Relaxed structures: Ti5MnIr6

Films of Ti5MnIr6 with (001) faces were cut to different thicknesses. Each has the bulk's composition, and bare surfaces. Indices refer to the conventional cell of the ordered crystal (P2/m). The in-plane lattice was held at the bulk's, and all atoms relaxed.

The (001) surface of Ti5MnIr6 (P2/m), 6.6 Å film, spin-polarized, not the ground state, relaxed in PBEsol:
12
Lattice="4.4944 0 0 0 5.805 0 0 0 17.5358" pbc="T T F"
Ti 3.386 0 6.478
Ti 3.386 2.903 6.561
Ir 1.139 1.443 6.722
Ir 1.139 4.362 6.722
Ti 1.138 0 8.768
Ir 3.386 1.437 8.768
Mn 1.138 2.903 8.768
Ir 3.386 4.368 8.768
Ir 1.138 1.443 10.813
Ir 1.138 4.362 10.813
Ti 3.386 2.903 10.975
Ti 3.386 0 11.057

The (001) surface of Ti5MnIr6 (P2/m), 6.6 Å film, spin-polarized, not the ground state, relaxed in r2SCAN:
12
Lattice="4.5097 0 0 0 5.8735 0 0 0 17.5358" pbc="T T F"
Ti 3.397 0 6.459
Ti 3.397 2.937 6.568
Ir 1.142 1.449 6.703
Ir 1.142 4.424 6.703
Ti 1.142 0 8.768
Ir 3.397 1.443 8.768
Mn 1.142 2.937 8.768
Ir 3.397 4.431 8.768
Ir 1.142 1.449 10.833
Ir 1.142 4.424 10.833
Ti 3.397 2.937 10.967
Ti 3.397 0 11.077

The (001) surface of Ti5MnIr6 (P2/m), 13.2 Å film, spin-polarized, not the ground state, relaxed in PBEsol:
24
Lattice="4.4944 0 0 0 5.805 0 0 0 24.1463" pbc="T T F"
Ti 3.358 0 6.468
Ti 3.35 2.903 6.489
Ir 1.125 1.447 6.751
Ir 1.125 4.358 6.751
Ir 3.393 1.454 8.66
Ir 3.393 4.351 8.66
Ti 1.084 0 8.793
Mn 1.111 2.903 8.836
Ti 2.847 2.903 10.843
Ti 2.903 0 10.91
Ir 0.597 1.471 11.074
Ir 0.597 4.334 11.074
Ir 2.819 1.471 13.073
Ir 2.819 4.334 13.073
Ti 0.512 0 13.236
Ti 0.568 2.903 13.304
Mn 2.304 2.903 15.311
Ti 2.331 0 15.353
Ir 0.022 1.454 15.486
Ir 0.022 4.351 15.486
Ir 2.29 1.447 17.395
Ir 2.29 4.358 17.395
Ti 0.057 0 17.678
Ti 0.065 2.903 17.657

The (001) surface of Ti5MnIr6 (P2/m), 13.2 Å film, spin-polarized, not the ground state, relaxed in r2SCAN:
24
Lattice="4.5097 0 0 0 5.8735 0 0 0 24.1463" pbc="T T F"
Ti 3.305 0 6.408
Ti 3.303 2.937 6.481
Ir 1.066 1.455 6.685
Ir 1.066 4.418 6.685
Ir 3.341 1.453 8.648
Ir 3.341 4.42 8.648
Ti 1.028 0 8.722
Mn 1.049 2.937 8.804
Ti 2.88 2.937 10.849
Ti 2.907 0 10.896
Ir 0.603 1.474 11.081
Ir 0.603 4.399 11.081
Ir 2.824 1.474 13.065
Ir 2.824 4.399 13.065
Ti 0.52 0 13.25
Ti 0.547 2.937 13.297
Mn 2.378 2.937 15.343
Ti 2.399 0 15.424
Ir 0.086 1.453 15.498
Ir 0.086 4.42 15.498
Ir 2.361 1.455 17.461
Ir 2.361 4.418 17.461
Ti 0.122 0 17.738
Ti 0.124 2.937 17.666

The (001) surface of Ti5MnIr6 (P2/m), 19.8 Å film, spin-polarized, not the ground state, relaxed in PBEsol:
36
Lattice="4.4944 0 0 0 5.805 0 0 0 30.7568" pbc="T T F"
Ti 3.375 0 6.467
Ti 3.365 2.903 6.49
Ir 1.139 1.448 6.745
Ir 1.139 4.357 6.745
Ir 3.402 1.455 8.664
Ir 3.402 4.35 8.664
Ti 1.098 0 8.783
Mn 1.125 2.903 8.829
Ti 2.839 2.903 10.845
Ti 2.893 0 10.918
Ir 0.589 1.47 11.06
Ir 0.589 4.335 11.06
Ir 2.771 1.465 13.097
Ir 2.771 4.34 13.097
Ti 0.5 0 13.211
Ti 0.544 2.903 13.258
Ti 2.277 0 15.378
Ir 0.03 1.453 15.378
Mn 2.277 2.903 15.378
Ir 0.03 4.352 15.378
Ti 4.054 0 17.546
Ti 4.01 2.903 17.499
Ir 1.783 1.465 17.66
Ir 1.783 4.34 17.66
Ir 3.965 1.47 19.697
Ir 3.965 4.335 19.697
Ti 1.661 0 19.839
Ti 1.715 2.903 19.912
Mn 3.429 2.903 21.928
Ti 3.456 0 21.973
Ir 1.152 1.455 22.093
Ir 1.152 4.35 22.093
Ir 3.414 1.448 24.012
Ir 3.414 4.357 24.012
Ti 1.179 0 24.29
Ti 1.189 2.903 24.266

The (001) surface of Ti5MnIr6 (P2/m), 19.8 Å film, spin-polarized, not the ground state, relaxed in r2SCAN:
36
Lattice="4.5097 0 0 0 5.8735 0 0 0 30.7568" pbc="T T F"
Ti 3.272 0 6.374
Ti 3.269 2.937 6.45
Ir 1.032 1.456 6.647
Ir 1.032 4.418 6.647
Ir 3.308 1.453 8.618
Ir 3.308 4.421 8.618
Ti 0.997 0 8.681
Mn 1.015 2.937 8.761
Ti 2.818 2.937 10.812
Ti 2.845 0 10.869
Ir 0.543 1.477 11.038
Ir 0.543 4.396 11.038
Ir 2.728 1.472 13.063
Ir 2.728 4.401 13.063
Ti 0.451 0 13.182
Ti 0.471 2.937 13.228
Ti 2.285 0 15.378
Ir 0.03 1.452 15.378
Mn 2.285 2.937 15.378
Ir 0.03 4.421 15.378
Ti 4.098 2.937 17.529
Ti 4.118 0 17.575
Ir 1.842 1.472 17.694
Ir 1.842 4.401 17.694
Ir 4.027 1.477 19.718
Ir 4.027 4.396 19.718
Ti 1.724 0 19.888
Ti 1.752 2.937 19.945
Mn 3.554 2.937 21.996
Ti 3.572 0 22.076
Ir 1.261 1.453 22.139
Ir 1.261 4.421 22.139
Ir 3.537 1.456 24.11
Ir 3.537 4.418 24.11
Ti 1.3 2.937 24.306
Ti 1.298 0 24.383
